Ti4ZnPd (Cmmm)

Ti4ZnPd was modelled from Pt2Pd (I4/mmm) by replacing 50% of the Pd by Au in an ordered pattern, then replacing Pt by Ti, then replacing Au by Zn.

Structure relaxed by r2SCAN in our DFT code. Also run on that structure: RPA@r2SCAN (VASP). Relaxed separately: the hybrid HSE06 (our DFT code) and PBEsol (our DFT code).

Computing times, on virtual CPUs of a shared AMD EPYC server
Method | k-points | One run
r2SCAN (our DFT code) | 9×9×8 | 64 s on 1 CPU
PBEsol (our DFT code) | 9×9×8 | 46 s on 1 CPU
LAK (VASP) | 9×9×8 | not given
OFR2 (VASP) | 9×9×8 | not given
HISS (our DFT code) | 7×7×7 | 47 s on 4 CPUs
HSE06 (our DFT code) | 7×7×7 | 41 s on 4 CPUs
RPA@r2SCAN (VASP) | n/a | not given
One run is the wall time to compute the 6-atom cell from scratch, at fixed geometry with those k-points, plus any analysis of its bands, orbitals and charges, which differs between methods. The RPA's time for a cell covers about twenty starts of its program, on the primitive cell and several k-meshes, which count as one run.

The RPA's numerical error is about 5 meV per atom in a crystal with a clear gap and 15 in one without, or at times three times that, so it doesn't resolve smaller differences. HSE06 tends to make a metal's bands too wide and its moments too large, so a GGA is often nearer to measurement. The density of states is a broadened average over interpolated bands, and can be 20% or more from the value at the Fermi level itself. A review of the runs doubts the density of states, as the average over energy may be far from the value at the Fermi level itself, and can even change the other way.

The crystal is orthorhombic (Cmmm). Its primitive cell in POSCAR format:
Ti4ZnPd
1.0
1.4667 1.4667 -5.5973
1.4666 1.4666 5.5973
2.934 -2.934 0
Zn Pd Ti
1 1 4
Direct
0 0 0
0.5 0.5 0.5
0.6655 0.3345 0
0.1654 0.8346 0.5
0.8346 0.1654 0.5
0.3345 0.6655 0

Property | r2SCAN | HSE06 | PBEsol | RPA@r2SCAN
Formation energy (eV/atom) | −0.329 | −0.355 | −0.320 | −0.317
Volume per atom (Å³) | 16.06 | 16.08 | 15.66 | n/a
Bulk modulus (GPa) | n/a | 137 | 137 | n/a
Density of states at E_F (states/eV per atom) | 0.54 | 0.36 | 0.65 | n/a
Shear modulus (GPa) | n/a | 65 | 50 | n/a
Debye temperature from elasticity (K) | n/a | 423 | 373 | n/a
Highest phonon at Γ (cm⁻¹) | 307 | n/a | 305 | n/a

It has no band gap in r2SCAN, and the states at the Fermi level are mainly Ti d. It has none in HISS or HSE06 either.

At 0 K, r2SCAN finds no imaginary vibration at the zone centre.